Crystal record: Sb2AlP2As (P-3m1)

Sb2AlP2As was modelled from In2AlP2As (P-3m1; itself made from InP by substitution) by replacing In by Sb.

Method
The DFT code relaxed the cell in PBEsol, with the DFT code's soft PAW datasets, plane waves to 420 eV, Gaussian smearing of 0.1 eV. A copy was also relaxed with the machine-learned potential PET-OMAD-S.

Computing times, on virtual CPUs of a shared AMD EPYC server
Method | k-points | One run
PBEsol | 12×12×4 | 27 s on 1 CPU
r2SCAN | 12×12×4 | 30 s on 1 CPU
HSE06 | 10×10×3 | 38 s on 4 CPUs
PET-OMAD-S | n/a | under 1 s on 1 CPU
One run is the wall time to compute the 6-atom cell from scratch, at fixed geometry with those k-points, plus any analysis of its bands, orbitals and charges, which differs between methods.

A machine-learned potential finds that this structure, once disturbed, distorts and gains at least 35 meV per atom. The formation energy's elemental references include orthorhombic P. The plasma energy is the unscreened one, from the bands' slopes on the Fermi surface, which was sampled on a fine grid of its own, and not on the k-mesh. It is not the plasmon's energy, which is shifted by transitions between bands. Among metals that have been measured, Drude fits to optical data mostly come within 10% of such values for simple and noble metals. They are up to about 40% lower for transition metals and their compounds, and lower still for strongly correlated ones. The mean over directions is a root mean square. The product ρλ of resistivity and mean free path follows from the Fermi surface alone, which was sampled on a fine grid of its own, and not on the k-mesh. It assumes one mean free path λ for all electrons, and gives neither ρ nor λ by itself. The smaller it is, the less resistivity a thin film's or wire's surfaces add. As a guide to real films it is rough: among metals that have been measured, fits to resistivity against thickness match it for some, and are larger for most, at times tenfold. The mean over directions is a harmonic one.

Properties
Method | Formation energy (eV/atom) | Volume per atom (Å³) | Drude plasma energy (mean over directions), in eV | Resistivity times mean free path, ρλ (mean over directions), in 10⁻¹⁶ Ω m²
PBEsol | −0.030 | 20.39 | 6.04 | 12.8
PET-OMAD-S | −0.028 | 20.37 | n/a | n/a

It has no band gap in PBEsol. It has none in HSE06 either.

Stability
At 0 K, PBEsol finds no imaginary vibration at the zone centre, though PET-OMAD-S finds it unstable, with imaginary vibration at the zone centre (down to 64i cm⁻¹).

Structure
The crystal is trigonal, P-3m1 (No. 164), with a = 3.852 Å, c = 9.521 Å. Its sites are Al 1a (0, 0, 0); P 2d (1/3, 2/3, 0.138); As 1b (0, 0, 1/2); Sb 2d (2/3, 1/3, 0.315).